Relaxed structures: Mn4FeNi3

A uniaxial stress strained Mn4FeNi3 along [010]. Positive strain is tensile. Indices refer to the conventional cell of the ordered crystal (Pmmm). On the cubic axes of the simpler crystal in which Fe and Ni aren't told apart, [010] is of the type <110>. The atoms and the rest of the lattice relaxed, so that the only stress is the imposed one.

Mn4FeNi3 (Pmmm), -1% uniaxial strain along [010], spin-polarized, relaxed in PBEsol (VASP):
{"group": "Pmmm", "cell": {"a": 2.937, "b": 3.946, "c": 7.944}, "sites": [["Fe", "1d", 0.5, 0, 0.5], ["Mn", "1e", 0, 0.5, 0], ["Mn", "1g", 0, 0.5, 0.5], ["Mn", "2q", 0, 0, 0.2553], ["Ni", "1b", 0.5, 0, 0], ["Ni", "2t", 0.5, 0.5, 0.2493]]}

Mn4FeNi3 (Pmmm), +1% uniaxial strain along [010], spin-polarized, relaxed in PBEsol (VASP):
{"group": "Pmmm", "cell": {"a": 2.883, "b": 4.026, "c": 7.993}, "sites": [["Fe", "1d", 0.5, 0, 0.5], ["Mn", "1e", 0, 0.5, 0], ["Mn", "1g", 0, 0.5, 0.5], ["Mn", "2q", 0, 0, 0.2554], ["Ni", "1b", 0.5, 0, 0], ["Ni", "2t", 0.5, 0.5, 0.2499]]}

Mn4FeNi3 (Pmmm), +2% uniaxial strain along [010], spin-polarized, relaxed in PBEsol (VASP):
{"group": "Pmmm", "cell": {"a": 2.859, "b": 4.065, "c": 8.011}, "sites": [["Fe", "1d", 0.5, 0, 0.5], ["Mn", "1e", 0, 0.5, 0], ["Mn", "1g", 0, 0.5, 0.5], ["Mn", "2q", 0, 0, 0.2554], ["Ni", "1b", 0.5, 0, 0], ["Ni", "2t", 0.5, 0.5, 0.2501]]}

Mn4FeNi3 (Pmmm), +2% uniaxial strain along [010], other dimensions held, spin-polarized, relaxed in PBEsol (VASP):
{"group": "Pmmm", "cell": {"a": 2.909, "b": 4.065, "c": 7.97}, "sites": [["Fe", "1d", 0.5, 0, 0.5], ["Mn", "1e", 0, 0.5, 0], ["Mn", "1g", 0, 0.5, 0.5], ["Mn", "2q", 0, 0, 0.2554], ["Ni", "1b", 0.5, 0, 0], ["Ni", "2t", 0.5, 0.5, 0.2498]]}
